Relaxed structures: MgAu2TiGe2

In MgAu2TiGe2, one Ge atom in 8 (10-fold site) was replaced by Si, P or Sb. All runs used one cell of 24 atoms, in which the atoms and the lattice relaxed.

Si substituting for Ge (10-fold site) in MgAu2TiGe2 (R3m), 1 in 8, relaxed in PBEsol (VASP):
{"group": "R3m", "cell": {"a": 8.557, "c": 21.189}, "sites": [["Au", "3a", 0, 0, 0.376], ["Au", "3a", 0, 0, 0.8767], ["Au", "9b", 0.0002, 0.5001, 0.3729], ["Au", "9b", 0.1693, 0.3386, 0.2097], ["Ge", "3a", 0, 0, 0.9986], ["Ge", "9b", 0.0016, 0.5008, 0.9985], ["Ge", "9b", 0.1671, 0.3342, 0.8328], ["Mg", "3a", 0, 0, 0.7505], ["Mg", "9b", 0.001, 0.5005, 0.7509], ["Si", "3a", 0, 0, 0.4996], ["Ti", "3a", 0, 0, 0.2517], ["Ti", "9b", 0.1669, 0.3338, 0.5841]]}

P substituting for Ge (10-fold site) in MgAu2TiGe2 (R3m), 1 in 8, relaxed in PBEsol (VASP):
{"group": "R3m", "cell": {"a": 8.557, "c": 21.317}, "sites": [["Au", "3a", 0, 0, 0.3696], ["Au", "3a", 0, 0, 0.8776], ["Au", "9b", 0.1669, 0.3338, 0.7074], ["Au", "9b", 0.1685, 0.3369, 0.2098], ["Ge", "3a", 0, 0, 0.999], ["Ge", "9b", 0.0002, 0.5001, 0.4991], ["Ge", "9b", 0.1677, 0.3354, 0.3317], ["Mg", "3a", 0, 0, 0.7518], ["Mg", "9b", 0.1686, 0.3371, 0.0842], ["P", "3a", 0, 0, 0.5003], ["Ti", "3a", 0, 0, 0.248], ["Ti", "9b", 0.1672, 0.3343, 0.5857]]}

Sb substituting for Ge (10-fold site) in MgAu2TiGe2 (R3m), 1 in 8, spin-polarized, relaxed in PBEsol (VASP):
{"group": "R3m", "cell": {"a": 8.621, "c": 21.424}, "sites": [["Au", "3a", 0, 0, 0.3763], ["Au", "3a", 0, 0, 0.8713], ["Au", "9b", 0.0015, 0.5008, 0.8738], ["Au", "9b", 0.0093, 0.5047, 0.3775], ["Ge", "3a", 0, 0, 0.4978], ["Ge", "9b", 0.0015, 0.5007, 0.9992], ["Ge", "9b", 0.1676, 0.3352, 0.8321], ["Mg", "3a", 0, 0, 0.2511], ["Mg", "9b", 0.0065, 0.5032, 0.249], ["Sb", "3a", 0, 0, 0.9999], ["Ti", "3a", 0, 0, 0.7518], ["Ti", "9b", 0.1683, 0.3366, 0.0856]]}
